Relaxed structures: Cd2HgS2Se

Films of Cd2HgS2Se with (11-20) faces were cut to different thicknesses. Each has the bulk's composition, and bare surfaces. Indices refer to the conventional cell of the ordered crystal (P3m1). The in-plane lattice was held at the bulk's, and all atoms relaxed.

The (11-20) surface of Cd2HgS2Se (P3m1), 6.4 Å film, relaxed in PBE (VASP):
18
Lattice="10.4649 0 0 0 7.4051 0 0 0 17.2748" pbc="T T F"
Se 9.576 1.213 6.26
S 2.616 3.728 6.377
S 6.079 6.247 6.435
Cd 0.17 3.512 6.845
Cd 7.057 1.092 6.934
Hg 3.656 5.932 6.915
S 2.529 0.122 8.637
Cd 10.401 0.228 8.637
Hg 3.286 2.631 8.637
S 5.973 2.629 8.637
Cd 6.799 5.101 8.637
Se 9.501 5.082 8.637
Cd 7.057 1.092 10.341
Cd 0.17 3.512 10.43
Hg 3.656 5.932 10.36
S 6.079 6.247 10.84
S 2.616 3.728 10.898
Se 9.576 1.213 11.014
